Relaxed structures: VSiC2

The amount of Bi in VSiC2 was varied, by putting it in place of one V atom (site 2 of 2) in cells of 32 and 16 atoms. In each cell the atoms and the lattice relaxed.

VSiC2 (P3m1), relaxed in r2SCAN+SOC (our DFT code):
{"group": "P3m1", "cell": {"a": 3.114, "c": 10.371}, "sites": [["C", "1a", 0, 0, 0.7397], ["C", "1b", "1/3", "2/3", 0.2591], ["C", "1c", "2/3", "1/3", 0.4995], ["C", "1c", "2/3", "1/3", 0.9999], ["Si", "1a", 0, 0, 0.5583], ["Si", "1c", "2/3", "1/3", 0.3139], ["V", "1b", "1/3", "2/3", 0.0644], ["V", "1c", "2/3", "1/3", 0.8132]]}

VSiC2 (P3m1), relaxed in LDA (CP2K):
{"group": "P3m1", "cell": {"a": 3.079, "c": 10.267}, "sites": [["C", "1a", 0, 0, 0.74], ["C", "1b", "1/3", "2/3", 0.2586], ["C", "1c", "2/3", "1/3", 0.4994], ["C", "1c", "2/3", "1/3", 0.9998], ["Si", "1a", 0, 0, 0.5584], ["Si", "1c", "2/3", "1/3", 0.3134], ["V", "1b", "1/3", "2/3", 0.0649], ["V", "1c", "2/3", "1/3", 0.8137]]}

Bi substituting for V (site 2 of 2) in VSiC2 (P3m1), 12.5% Bi, relaxed in r2SCAN (our DFT code):
{"group": "P3m1", "cell": {"a": 6.279, "c": 10.594}, "sites": [["Bi", "1a", 0, 0, 0.8238], ["C", "1a", 0, 0, 0.0346], ["C", "1a", 0, 0, 0.503], ["C", "1b", "1/3", "2/3", 0.2577], ["C", "1c", "2/3", "1/3", 0.7331], ["C", "3d", 0.1927, 0.3854, 0.7291], ["C", "3d", 0.3341, 0.167, 0.2622], ["C", "3d", 0.5001, 0.0001, 0], ["C", "3d", 0.5002, 0.0004, 0.4939], ["Si", "1a", 0, 0, 0.3163], ["Si", "1c", "2/3", "1/3", 0.5533], ["Si", "3d", 0.0013, 0.5007, 0.3137], ["Si", "3d", 0.1698, 0.3395, 0.5526], ["V", "1b", "1/3", "2/3", 0.0628], ["V", "3d", 0.3428, 0.1714, 0.0727], ["V", "3d", 0.5026, 0.0052, 0.8117]]}

Bi substituting for V (site 2 of 2) in VSiC2 (P3m1), 12.5% Bi, relaxed in PBE (our DFT code):
{"group": "P3m1", "cell": {"a": 6.305, "c": 10.653}, "sites": [["Bi", "1a", 0, 0, 0.8248], ["C", "1a", 0, 0, 0.0369], ["C", "1a", 0, 0, 0.5035], ["C", "1b", "1/3", "2/3", 0.2573], ["C", "1c", "2/3", "1/3", 0.7327], ["C", "3d", 0.001, 0.5005, 0], ["C", "3d", 0.1951, 0.3902, 0.7287], ["C", "3d", 0.3339, 0.167, 0.2619], ["C", "3d", 0.5003, 0.0005, 0.4935], ["Si", "1a", 0, 0, 0.3164], ["Si", "1c", "2/3", "1/3", 0.5527], ["Si", "3d", 0.0014, 0.5007, 0.3134], ["Si", "3d", 0.17, 0.34, 0.5524], ["V", "1b", "1/3", "2/3", 0.0632], ["V", "3d", 0.3438, 0.1719, 0.0728], ["V", "3d", 0.5033, 0.0065, 0.8121]]}

Bi substituting for V (site 2 of 2) in VSiC2 (P3m1), 12.5% Bi, relaxed in PBEsol (VASP):
{"group": "P3m1", "cell": {"a": 6.264, "c": 10.584}, "sites": [["Bi", "1a", 0, 0, 0.8246], ["C", "1a", 0, 0, 0.0372], ["C", "1a", 0, 0, 0.5039], ["C", "1b", "1/3", "2/3", 0.2567], ["C", "1c", "2/3", "1/3", 0.7325], ["C", "3d", 0.0014, 0.5007, 0.0001], ["C", "3d", 0.1962, 0.3925, 0.7291], ["C", "3d", 0.3337, 0.1669, 0.2614], ["C", "3d", 0.5003, 0.0006, 0.4932], ["Si", "1a", 0, 0, 0.3163], ["Si", "1c", "2/3", "1/3", 0.5524], ["Si", "3d", 0.0014, 0.5007, 0.3128], ["Si", "3d", 0.1701, 0.3403, 0.5524], ["V", "1b", "1/3", "2/3", 0.0638], ["V", "3d", 0.3444, 0.1722, 0.0728], ["V", "3d", 0.504, 0.0081, 0.8131]]}

Bi substituting for V (site 2 of 2) in VSiC2 (P3m1), 12.5% Bi, relaxed in r2SCAN+SOC (our DFT code):
{"group": "P3m1", "cell": {"a": 6.279, "c": 10.597}, "sites": [["Bi", "1a", 0, 0, 0.8242], ["C", "1a", 0, 0, 0.035], ["C", "1a", 0, 0, 0.5029], ["C", "1b", "1/3", "2/3", 0.2577], ["C", "1c", "2/3", "1/3", 0.7332], ["C", "3d", 0.1928, 0.3856, 0.729], ["C", "3d", 0.3341, 0.1671, 0.2622], ["C", "3d", 0.5001, 0.0001, 0.9999], ["C", "3d", 0.5002, 0.0004, 0.4939], ["Si", "1a", 0, 0, 0.3162], ["Si", "1c", "2/3", "1/3", 0.5533], ["Si", "3d", 0.0013, 0.5007, 0.3137], ["Si", "3d", 0.1697, 0.3395, 0.5525], ["V", "1b", "1/3", "2/3", 0.0627], ["V", "3d", 0.3429, 0.1714, 0.0727], ["V", "3d", 0.5025, 0.0051, 0.8116]]}

Bi substituting for V (site 2 of 2) in VSiC2 (P3m1), 12.5% Bi, relaxed in LDA (CP2K):
{"group": "P3m1", "cell": {"a": 6.204, "c": 10.495}, "sites": [["Bi", "1a", 0, 0, 0.8263], ["C", "1a", 0, 0, 0.037], ["C", "1a", 0, 0, 0.5034], ["C", "1b", "1/3", "2/3", 0.2571], ["C", "1c", "2/3", "1/3", 0.7323], ["C", "3d", 0.0022, 0.5011, 0.9998], ["C", "3d", 0.1948, 0.3896, 0.7291], ["C", "3d", 0.3339, 0.1669, 0.2614], ["C", "3d", 0.5002, 0.0004, 0.4932], ["Si", "1a", 0, 0, 0.3161], ["Si", "1c", "2/3", "1/3", 0.5525], ["Si", "3d", 0.0012, 0.5006, 0.3128], ["Si", "3d", 0.17, 0.3399, 0.5524], ["V", "1b", "1/3", "2/3", 0.0644], ["V", "3d", 0.3451, 0.1726, 0.0726], ["V", "3d", 0.504, 0.008, 0.813]]}

Bi substituting for V (site 2 of 2) in VSiC2 (P3m1), 25% Bi, relaxed in r2SCAN (our DFT code):
16
Lattice="1.5876 -2.7498 0 -3.1753 0 0 0 0 -22.837" pbc="T T T"
C -1.588 -0.917 -22.706
V -1.588 -0.917 -20.77
C 0 -1.833 -20.062
Si 0 -1.833 -18.181
C -1.588 -0.917 -17.584
Si -1.588 -0.917 -15.656
C 0 0 -15.108
V 0 0 -13.084
C -1.588 -0.917 -12.655
Bi -1.588 -0.917 -8.615
C 0 -1.833 -7.41
Si 0 -1.833 -5.563
C -1.588 -0.917 -4.954
Si -1.588 -0.917 -3.055
C 0 0 -2.479
V 0 0 -0.478

Bi substituting for V (site 2 of 2) in VSiC2 (P3m1), 25% Bi, relaxed in PBE (our DFT code):
16
Lattice="1.5953 -2.7631 0 -3.1906 0 0 0 0 -23.2397" pbc="T T T"
C -1.595 -0.921 -23.094
V -1.595 -0.921 -21.15
C 0 -1.842 -20.444
Si 0 -1.842 -18.554
C -1.595 -0.921 -17.953
Si -1.595 -0.921 -16.016
C 0 0 -15.461
V 0 0 -13.433
C -1.595 -0.921 -13.001
Bi -1.595 -0.921 -8.648
C 0 -1.842 -7.426
Si 0 -1.842 -5.566
C -1.595 -0.921 -4.96
Si -1.595 -0.921 -3.045
C 0 0 -2.471
V 0 0 -0.461

Bi substituting for V (site 2 of 2) in VSiC2 (P3m1), 25% Bi, relaxed in PBEsol (VASP):
16
Lattice="1.5858 -2.7467 0 -3.1716 0 0 0 0 -22.558" pbc="T T T"
C -1.586 -0.916 -22.437
V -1.586 -0.916 -20.508
C 0 -1.831 -19.812
Si 0 -1.831 -17.932
C -1.586 -0.916 -17.335
Si -1.586 -0.916 -15.408
C 0 0 -14.859
V 0 0 -12.849
C -1.586 -0.916 -12.412
Bi -1.586 -0.916 -8.633
C 0 -1.831 -7.398
Si 0 -1.831 -5.546
C -1.586 -0.916 -4.945
Si -1.586 -0.916 -3.037
C 0 0 -2.47
V 0 0 -0.476

Bi substituting for V (site 2 of 2) in VSiC2 (P3m1), 25% Bi, relaxed in r2SCAN+SOC (our DFT code):
16
Lattice="1.5874 -2.7495 0 -3.1749 0 0 0 0 -22.8438" pbc="T T T"
C -1.587 -0.917 -22.712
V -1.587 -0.917 -20.776
C 0 -1.833 -20.068
Si 0 -1.833 -18.187
C -1.587 -0.917 -17.59
Si -1.587 -0.917 -15.662
C 0 0 -15.114
V 0 0 -13.09
C -1.587 -0.917 -12.661
Bi -1.587 -0.917 -8.616
C 0 -1.833 -7.41
Si 0 -1.833 -5.563
C -1.587 -0.917 -4.955
Si -1.587 -0.917 -3.055
C 0 0 -2.48
V 0 0 -0.478

Bi substituting for V (site 2 of 2) in VSiC2 (P3m1), 25% Bi, relaxed in LDA (CP2K):
16
Lattice="1.5717 -2.7222 0 -3.1434 0 0 0 0 -22.2887" pbc="T T T"
C -1.572 -0.907 -22.171
V -1.572 -0.907 -20.259
C 0 -1.815 -19.57
Si 0 -1.815 -17.708
C -1.572 -0.907 -17.115
Si -1.572 -0.907 -15.204
C 0 0 -14.661
V 0 0 -12.666
C -1.572 -0.907 -12.233
Bi -1.572 -0.907 -8.548
C 0 -1.815 -7.341
Si 0 -1.815 -5.505
C -1.572 -0.907 -4.907
Si -1.572 -0.907 -3.016
C 0 0 -2.455
V 0 0 -0.477
